Crystal record: VRh2Ir (Ama2)

This crystal was derived from VRh2Pt (Ama2) by replacing Pt by Ir.

How was it computed?
The geometry is from r2SCAN (500 eV cutoff) under symmetry constraints. Values from the hybrid HSE06 follow a separate relaxation.

Computing times, on virtual CPUs of a shared AMD EPYC server
Method | k-points | One run
r2SCAN | 9×8×8 | 2.2 min on 1 CPU
r2SCAN+D3(BJ)-ATM+SOC | 9×8×8 | 3.4 min on 2 CPUs
HSE06 | 7×7×7 | 86 s on 6 CPUs
One run is the wall time to compute the 8-atom cell from scratch, at fixed geometry with those k-points, plus any analysis of its bands, orbitals and charges, which differs between methods.

The resistivity is only the part that phonons cause in a perfect, ordered crystal, by the Boltzmann equation with harmonic phonons and no thermal expansion. In tests, half of 74 compounds measured 1.1 to 2 times r2SCAN's value, or 1.2 to 2.1 times PBEsol's, in part from their defects. A quarter measured more, carbides often several times as much, and a few about a third less than was computed. Spin-orbit coupling is left out, and can matter with Ir: in tests with Ta, W, Re, Ir and Pt, leaving it out put the resistivity 4 to 36% low. The mean over directions is the inverse of the mean conductivity, and is near a polycrystal's value. HSE06 tends to make a metal's bands too wide and its moments too large, so a GGA is often nearer to measurement.

Where are the atoms?
The crystal is orthorhombic (Ama2). Its primitive cell in extended XYZ format, in Å:
8
Lattice="4.2982 0 0 0 4.6629 2.7008 0 -4.6629 2.7008" pbc="T T T"
V 3.224 -3.117 2.718
V 1.075 3.117 2.718
Rh 3.224 1.56 2.725
Rh 1.075 -1.56 2.725
Rh 3.224 -0.779 4.074
Rh 1.075 0.779 4.074
Ir 3.224 -0.785 1.364
Ir 1.075 0.785 1.364

What is known of its stability?
At 0 K, r2SCAN finds no imaginary vibration in a supercell of 96 atoms.

What does the calculation predict?
Property | Method and value
Formation energy (eV/atom) | r2SCAN gives −0.474, HSE06 gives −0.542
Volume per atom (Å³) | r2SCAN gives 13.53, HSE06 gives 13.29
Resistivity from phonons at 300 K (mean over directions), in μΩ cm | r2SCAN gives 12.6

It has no band gap in r2SCAN, and the states at the Fermi level are mainly Rh d and V d. It has none in HSE06 either.